Relaxed structures: PdFeTe2

In PdFeTe2, one Pd atom in 9 was replaced by Cu or Sb. All runs used one cell of 36 atoms, in which the atoms and the lattice relaxed.

PdFeTe2 (P-3m1), spin-polarized, relaxed in PBEsol (VASP):
{"group": "P-3m1", "cell": {"a": 3.975, "c": 5.504}, "sites": [["Fe", "1a", 0, 0, 0], ["Pd", "1b", 0, 0, 0.5], ["Te", "2d", "1/3", "2/3", 0.2173]]}

Cu substituting for Pd in PdFeTe2 (P-3m1), 1 in 9, spin-polarized, relaxed in PBEsol (VASP) (doubtful):
{"group": "R-3m", "cell": {"a": 11.97, "c": 16.419}, "sites": [["Cu", "3b", 0, 0, 0.5], ["Fe", "3a", 0, 0, 0], ["Fe", "6c", 0, 0, 0.3417], ["Fe", "18f", 0, 0.3308, 0], ["Pd", "6c", 0, 0, 0.1693], ["Pd", "18g", 0, 0.332, 0.5], ["Te", "18h", 0.1091, 0.5546, 0.259], ["Te", "18h", 0.1106, 0.2212, 0.263], ["Te", "18h", 0.1109, 0.2218, 0.9261]]}
